Relaxed structures: Sb4SeS5

Sheets with different numbers of (100) layers were taken from layered Sb4SeS5, stacked as in the bulk. Indices refer to the conventional cell of the ordered crystal (Cm). On the hexagonal axes of the simpler crystal in which Se and S aren't told apart, (100) is of the type {0001}. Each sheet stands free in vacuum, and its atoms and in-plane lattice relaxed.

A sheet of Sb4SeS5 (Cm), 1 layer, relaxed in PBE+D3(BJ) (VASP):
10
Lattice="3.8903 0 0 0 6.7476 0 0 0 19.6157" pbc="T T F"
S 0 2.269 6.49
S 1.945 5.604 6.481
Sb 1.945 1.133 7.939
Sb 0 4.489 7.897
S 0 0.026 9.715
S 1.945 3.345 9.711
Sb 0 2.228 11.467
Sb 1.945 5.647 11.541
S 1.945 1.105 12.931
Se 0 4.516 13.142

A sheet of Sb4SeS5 (Cm), 2 layers, relaxed in PBE+D3(BJ) (VASP):
20
Lattice="3.8951 0 0 0 6.7508 0 0 0 28.7371" pbc="T T F"
S 0 2.269 6.472
S 1.948 5.609 6.467
Sb 1.948 1.134 7.912
Sb 0 4.495 7.883
S 0 0.023 9.688
S 1.948 3.352 9.694
Sb 0 2.232 11.446
Sb 1.948 5.654 11.499
S 1.948 1.109 12.909
Se 0 4.517 13.102
S 0 0.011 15.634
S 1.948 3.387 15.639
Sb 0 2.261 17.085
Sb 1.948 5.631 17.057
S 1.948 1.147 18.856
S 0 4.5 18.856
Sb 1.948 3.37 20.621
Sb 0 0.031 20.672
S 0 2.25 22.071
Se 1.948 5.648 22.278

A sheet of Sb4SeS5 (Cm), 3 layers, relaxed in PBE+D3(BJ) (VASP):
30
Lattice="3.8966 0 0 0 6.7507 0 0 0 37.8585" pbc="T T F"
S 0 2.267 6.43
S 1.948 5.606 6.424
Sb 0 4.493 7.838
Sb 1.948 1.132 7.87
S 0 0.023 9.645
S 1.948 3.349 9.65
Sb 0 2.231 11.401
Sb 1.948 5.653 11.457
S 1.948 1.108 12.865
Se 0 4.517 13.06
S 0 0.013 15.615
S 1.948 3.39 15.618
Sb 1.948 5.637 17.036
Sb 0 2.265 17.059
S 1.948 1.149 18.83
S 0 4.504 18.838
Sb 0 0.037 20.637
Sb 1.948 3.373 20.599
S 0 2.254 22.052
Se 1.948 5.65 22.245
S 1.948 1.147 24.798
S 0 4.524 24.803
Sb 0 0.017 26.222
Sb 1.948 3.398 26.25
S 0 2.284 28.02
S 1.948 5.638 28.02
Sb 1.948 1.169 29.837
Sb 0 4.507 29.786
S 1.948 3.388 31.236
Se 0 0.035 31.442
